Computed properties of Cs2PdHgICl5 (I4mm)

Cs2PdHgICl5 was built from Cs2PdHgCl6 (I4/mmm) by replacing 16.7% of the Cl by I in an ordered pattern.

Method
The geometry is from PBE (our DFT code, 420 eV cutoff) under symmetry constraints. Single-point runs followed with the hybrid HSE06@PBE (GPAW). Values from the machine-learned potential SevenNet-0 follow a separate relaxation.

Computing times, on virtual CPUs of a shared Intel Xeon (Granite Rapids) server
Method | k-points | One run
PBE (our DFT code) | 4×4×4 | 85 s on 1 CPU
revTPSS (VASP) | 4×4×4 | not given
HSE06@PBE (GPAW) | 2×2×2 | not given
SevenNet-0 | n/a | under 1 s on 1 CPU
One run is the wall time to compute the 10-atom cell from scratch, at fixed geometry with those k-points, plus any analysis of its bands, orbitals and charges, which differs between methods.

The HSE06@PBE k-mesh misses a band edge, which was reached by a step of 0.52 eV along the PBE bands. Spin-orbit coupling is left out of the properties listed below, though the crystal holds Hg and I. The formation energy's elemental references include the I2 molecule. In PBE, the valence edge lies off the points of symmetry and was only roughly located, which at times puts the hole mass 10% or more off.

Structure
The crystal is tetragonal (I4mm). Its primitive cell in fractional coordinates:
a, b, c = 7.905, 7.905, 7.905 Å; α, β, γ = 120.66°, 120.66°, 88.86°
I 0.7244 0.7244 0
Cl 0.2795 0.2795 0
Cl 0.2129 0.2129 0.4234
Cl 0.7896 0.7896 0.5766
Cl 0.2129 0.7896 0
Cl 0.7896 0.2129 0
Pd 0.9982 0.9982 0
Cs 0.7514 0.2514 0.5
Cs 0.2514 0.7514 0.5
Hg 0.49 0.49 0

Stability
At 0 K, PBE finds it unstable against strain.

Properties
Property | Method and value
Band gap (eV) | PBE gives 1.36, HSE06@PBE gives 2.26
Formation energy (eV/atom) | PBE gives −1.171, SevenNet-0 gives −1.184
Volume per atom (Å³) | PBE gives 34.58, SevenNet-0 gives 34.96
Harmonic-mean electron mass (m_e) | PBE gives 0.835
Harmonic-mean hole mass (m_e) | PBE gives 0.64
Mean electronic permittivity | PBE gives 4.60

In PBE the gap is indirect; the valence edge is mainly Pd d and Cl p; the conduction edge is mainly Cl p and Pd d.